Relaxed structures: SiO2

Biaxial strain was applied to SiO2 in the (0001) plane. Positive strain is tensile. The atoms and the rest of the lattice relaxed, so that the only stress is the imposed one.

SiO2 (P3121), -1% biaxial strain in the (0001) plane, relaxed in PBEsol (VASP):
{"group": "P3_121", "cell": {"a": 4.909, "c": 5.464}, "sites": [["O", "6c", 0.1397, 0.7283, 0.4493], ["Si", "3a", 0, 0.4677, "2/3"]]}

SiO2 (P3121), +1% biaxial strain in the (0001) plane, relaxed in PBEsol (VASP):
{"group": "P3_121", "cell": {"a": 5.008, "c": 5.446}, "sites": [["O", "6c", 0.1549, 0.7403, 0.4578], ["Si", "3a", 0, 0.4742, "2/3"]]}

SiO2 (P3121), +2% biaxial strain in the (0001) plane, relaxed in PBEsol (VASP) (doubtful):
{"group": "P3_121", "cell": {"a": 5.058, "c": 5.439}, "sites": [["O", "6c", 0.1636, 0.7476, 0.4634], ["Si", "3a", 0, 0.4781, "2/3"]]}

SiO2 (P3121), +2% biaxial strain in the (0001) plane, other dimensions held, relaxed in PBEsol (VASP):
{"group": "P3_121", "cell": {"a": 5.058, "c": 5.453}, "sites": [["O", "6c", 0.1648, 0.7488, 0.4645], ["Si", "3a", 0, 0.4787, "2/3"]]}
